Relaxed structures: GaVC2

In GaVC2, one V atom in 7 was replaced by Ti, Nb or W. All runs used one cell of 28 atoms, in which the atoms and the lattice relaxed.

Ti substituting for V in GaVC2 (R3m), 1 in 7, relaxed in PBEsol (GPAW) (doubtful):
{"group": "R3", "cell": {"a": 8.715, "c": 15.608}, "sites": [["C", "3a", 0, 0, 0.2069], ["C", "3a", 0, 0, 0.7162], ["C", "9b", 0.0493, 0.2383, 0.3876], ["C", "9b", 0.0506, 0.2513, 0.8746], ["C", "9b", 0.1389, 0.7097, 0.2061], ["C", "9b", 0.1434, 0.7139, 0.7203], ["Ga", "3a", 0, 0, 0.342], ["Ga", "9b", 0.0478, 0.24, 0.009], ["Ga", "9b", 0.143, 0.7129, 0.3415], ["Ti", "3a", 0, 0, 0.8396], ["V", "9b", 0.0435, 0.2355, 0.5048], ["V", "9b", 0.144, 0.7135, 0.8378]]}

Nb substituting for V in GaVC2 (R3m), 1 in 7, relaxed in PBEsol (GPAW) (doubtful):
{"group": "R3", "cell": {"a": 8.743, "c": 15.59}, "sites": [["C", "3a", 0, 0, 0.2847], ["C", "3a", 0, 0, 0.7932], ["C", "9b", 0.0437, 0.8063, 0.4612], ["C", "9b", 0.0476, 0.8098, 0.946], ["C", "9b", 0.1331, 0.4161, 0.7914], ["C", "9b", 0.1448, 0.4281, 0.2789], ["Ga", "3a", 0, 0, 0.6575], ["Ga", "9b", 0.0467, 0.8078, 0.326], ["Ga", "9b", 0.1409, 0.4262, 0.6558], ["Nb", "3a", 0, 0, 0.1606], ["V", "9b", 0.0459, 0.8106, 0.8294], ["V", "9b", 0.1424, 0.4319, 0.1626]]}

W substituting for V in GaVC2 (R3m), 1 in 7, spin-polarized, relaxed in PBEsol (GPAW) (doubtful):
{"group": "R3", "cell": {"a": 8.717, "c": 15.61}, "sites": [["C", "3a", 0, 0, 0.2825], ["C", "3a", 0, 0, 0.794], ["C", "9b", 0.0477, 0.8098, 0.4617], ["C", "9b", 0.0482, 0.809, 0.9455], ["C", "9b", 0.1415, 0.427, 0.792], ["C", "9b", 0.1442, 0.4282, 0.2792], ["Ga", "3a", 0, 0, 0.658], ["Ga", "9b", 0.0478, 0.8071, 0.3266], ["Ga", "9b", 0.1422, 0.4274, 0.6551], ["V", "9b", 0.0462, 0.8096, 0.8288], ["V", "9b", 0.1441, 0.4301, 0.1625], ["W", "3a", 0, 0, 0.1614]]}
